Relaxed structures: Mg2Ni3Ga

One point defect at a time was put into Mg2Ni3Ga: Mg vacancy; Ga-on-Ni antisite; Ga vacancy. The perfect cell has 24 atoms. Its lattice was held, and the atoms relaxed.

A neutral Mg vacancy in Mg2Ni3Ga (R-3m), 24-atom cell, relaxed in PBEsol (VASP):
{"group": "R3m", "cell": {"a": 9.917, "c": 11.367}, "sites": [["Ga", "3a", 0, 0, 0.4995], ["Ga", "9b", 0.0054, 0.5027, 0.5037], ["Mg", "3a", 0, 0, 0.0689], ["Mg", "9b", 0.0051, 0.5026, 0.877], ["Mg", "9b", 0.173, 0.346, 0.4632], ["Ni", "9b", 0.0833, 0.1665, 0.6641], ["Ni", "9b", 0.165, 0.0825, 0.3339], ["Ni", "18c", 0.0001, 0.2604, 0.0049]]}

A neutral Ga-on-Ni antisite in Mg2Ni3Ga (R-3m), 24-atom cell, relaxed in PBEsol (VASP):
{"group": "C2/m", "cell": {"a": 9.498, "b": 9.917, "c": 6.866, "beta": 93.57}, "sites": [["Ga", "2d", 0, 0.5, 0.5], ["Ga", "4g", 0, 0.2507, 0], ["Ga", "4i", 0.2405, 0, 0.5028], ["Mg", "4i", 0.1231, 0, 0.8769], ["Mg", "4i", 0.1312, 0.5, 0.8875], ["Mg", "8j", 0.1262, 0.2451, 0.6265], ["Ni", "2c", 0, 0, 0.5], ["Ni", "4e", 0.25, 0.25, 0], ["Ni", "8j", 0.1224, 0.3741, 0.2545], ["Ni", "8j", 0.1251, 0.1252, 0.2483]]}

A neutral Ga vacancy in Mg2Ni3Ga (R-3m), 24-atom cell, relaxed in PBEsol (VASP):
{"group": "R-3m", "cell": {"a": 9.917, "c": 11.367}, "sites": [["Ga", "9d", 0, 0.5, 0.5], ["Mg", "6c", 0, 0, 0.124], ["Mg", "18h", 0.0077, 0.5039, 0.1244], ["Ni", "18f", 0, 0.2532, 0], ["Ni", "18h", 0.0808, 0.1615, 0.6673]]}
